Relaxed structures: NbNiAl2

Films of NbNiAl2 with (100) faces were cut to different thicknesses. Each has the bulk's composition, and bare surfaces. The in-plane lattice was held at the bulk's, and all atoms relaxed.

The (100) surface of NbNiAl2 (I-4m2), 3.8 Å film, relaxed in r2SCAN (VASP):
8
Lattice="3.7845 0 0 0 8.115 0 0 0 14.8866" pbc="T T F"
Al 0 2.24 6.079
Nb 1.892 4.393 6.622
Al 1.892 7.621 6.588
Ni 0 6.033 7.259
Ni 1.892 1.976 7.627
Nb 0 0.335 8.264
Al 0 3.564 8.299
Al 1.892 6.298 8.807

The (100) surface of NbNiAl2 (I-4m2), 5.7 Å film, relaxed in r2SCAN (VASP):
12
Lattice="3.7845 0 0 0 8.115 0 0 0 16.7733" pbc="T T F"
Al 1.892 7.781 6.41
Nb 1.892 4.222 6.511
Al 0 2.133 6.632
Ni 0 6.124 6.653
Ni 1.892 1.981 8.387
Al 0 4.165 8.387
Al 1.892 6.085 8.387
Nb 0 8.112 8.387
Al 0 2.133 10.142
Ni 0 6.124 10.121
Nb 1.892 4.222 10.262
Al 1.892 7.781 10.363

The (100) surface of NbNiAl2 (I-4m2), 7.5 Å film, relaxed in r2SCAN (VASP):
16
Lattice="3.7845 0 0 0 8.115 0 0 0 18.6599" pbc="T T F"
Al 1.892 7.266 6.287
Al 0 2.269 6.572
Nb 1.892 4.26 6.563
Ni 0 5.86 6.851
Nb 0 0.063 8.055
Ni 1.892 2.415 8.324
Al 0 4.218 8.619
Al 1.892 6.109 8.656
Al 1.892 0.16 10.041
Al 0 2.051 10.004
Ni 0 6.473 10.336
Nb 1.892 4.121 10.605
Ni 1.892 1.802 11.809
Nb 0 0.202 12.097
Al 1.892 6.327 12.088
Al 0 3.209 12.373
